Computed properties of TiNbMo2 (Cmm2)

This crystal was modelled from TiWMo2 (Cmm2; itself made from W by substitution) by replacing W by Nb.

Structure relaxed by PBEsol in the program VASP. Relaxed separately: the machine-learned potential PET-OMat-S.

Computing times, on virtual CPUs of a shared server
Method | k-points | One run
PBEsol (VASP) | 15×15×5 | not given
rSCAN (GPAW) | 15×15×5 | 7.6 min on 2 CPUs
PET-OMat-S | n/a | under 1 s on 1 CPU
One run is the wall time to compute the 4-atom cell from scratch, at fixed geometry with those k-points, plus any analysis of its bands, orbitals and charges, which differs between methods.

The plasma energy is the unscreened one, from the bands' slopes on the Fermi surface, which was sampled on a fine grid of its own, and not on the k-mesh. It is not the plasmon's energy, which is shifted by transitions between bands. Among metals that have been measured, Drude fits to optical data mostly come within 10% of such values for simple and noble metals. They are up to about 40% lower for transition metals and their compounds, and lower still for strongly correlated ones. The mean over directions is a root mean square. The product ρλ of resistivity and mean free path follows from the Fermi surface alone, which was sampled on a fine grid of its own, and not on the k-mesh. It assumes one mean free path λ for all electrons, and gives neither ρ nor λ by itself. The smaller it is, the less resistivity a thin film's or wire's surfaces add. As a guide to real films it is rough: among metals that have been measured, fits to resistivity against thickness match it for some, and are larger for most, at times tenfold. The mean over directions is a harmonic one.

The crystal is orthorhombic (Cmm2). Its primitive cell in POSCAR format:
TiNbMo2
1.0
1.5836 -2.2653 0
1.5836 2.2653 0
0 0 8.9008
Ti Mo Nb
1 2 1
Direct
0.5 0.5 0.7406
0 0 0.4979
0.5 0.5 0.2575
0 0 0.0039

At 0 K, PET-OMat-S finds no imaginary vibration in a supercell of 64 atoms.

Property | Method and value
Formation energy (eV/atom) | PBEsol gives −0.042, PET-OMat-S gives −0.035
Volume per atom (Å³) | PBEsol gives 15.97, PET-OMat-S gives 16.60
Drude plasma energy (mean over directions), in eV | PBEsol gives 6.17
Resistivity times mean free path, ρλ (mean over directions), in 10⁻¹⁶ Ω m² | PBEsol gives 6.70

It has no band gap in PBEsol, and the states at the Fermi level are mainly Ti d and Mo d.